Relaxed structures: InGa5P5Sb

One point defect at a time was put into InGa5P5Sb: P-on-Ga antisite (site 4 of 5); Sb interstitial. The perfect cell has 36 atoms. Its lattice was held, and the atoms relaxed.

InGa5P5Sb (P3m1), relaxed in LDA (VASP):
{"group": "P3m1", "cell": {"a": 3.931, "c": 19.5}, "sites": [["Ga", "1b", "1/3", "2/3", 0.1681], ["Ga", "1b", "1/3", "2/3", 0.5044], ["Ga", "1b", "1/3", "2/3", 0.818], ["Ga", "1c", "2/3", "1/3", 0.0115], ["Ga", "1c", "2/3", "1/3", 0.6618], ["In", "1c", "2/3", "1/3", 0.3349], ["P", "1b", "1/3", "2/3", 0.0468], ["P", "1b", "1/3", "2/3", 0.3844], ["P", "1b", "1/3", "2/3", 0.6993], ["P", "1c", "2/3", "1/3", 0.2052], ["P", "1c", "2/3", "1/3", 0.5413], ["Sb", "1c", "2/3", "1/3", 0.8763]]}

A neutral P-on-Ga antisite (site 4 of 5) in InGa5P5Sb (P3m1), 36-atom cell, spin-polarized, relaxed in LDA (VASP):
{"group": "P31m", "cell": {"a": 6.808, "c": 19.5}, "sites": [["Ga", "1a", 0, 0, 0.009], ["Ga", "2b", "1/3", "2/3", 0.0108], ["Ga", "2b", "1/3", "2/3", 0.6604], ["Ga", "3c", 0, 0.6628, 0.816], ["Ga", "3c", 0, 0.6664, 0.1679], ["Ga", "3c", 0, 0.6672, 0.506], ["In", "1a", 0, 0, 0.3341], ["In", "2b", "1/3", "2/3", 0.3363], ["P", "1a", 0, 0, 0.2049], ["P", "1a", 0, 0, 0.5479], ["P", "1a", 0, 0, 0.6665], ["P", "2b", "1/3", "2/3", 0.206], ["P", "2b", "1/3", "2/3", 0.5412], ["P", "3c", 0, 0.6495, 0.698], ["P", "3c", 0, 0.6672, 0.0465], ["P", "3c", 0, 0.6693, 0.3858], ["Sb", "1a", 0, 0, 0.8727], ["Sb", "2b", "1/3", "2/3", 0.8756]]}

A neutral Sb interstitial in InGa5P5Sb (P3m1), 36-atom cell, relaxed in LDA (VASP):
{"group": "P3", "cell": {"a": 6.808, "c": 19.5}, "sites": [["Ga", "3d", 0.3304, 0.0001, 0.1751], ["Ga", "3d", 0.3339, 0.0002, 0.5007], ["Ga", "3d", 0.3349, 0.3292, 0.6529], ["Ga", "3d", 0.3404, 0.3357, 0.0238], ["Ga", "3d", 0.4335, 0.1195, 0.7993], ["In", "3d", 0.0002, 0.6663, 0.3363], ["P", "3d", 0, 0.6681, 0.5343], ["P", "3d", 0.0021, 0.33, 0.0555], ["P", "3d", 0.0059, 0.3406, 0.6882], ["P", "3d", 0.3332, 0.0002, 0.3826], ["P", "3d", 0.3352, 0.3351, 0.2089], ["Sb", "1a", 0, 0, 0.8459], ["Sb", "3d", 0.0643, 0.637, 0.8928]]}
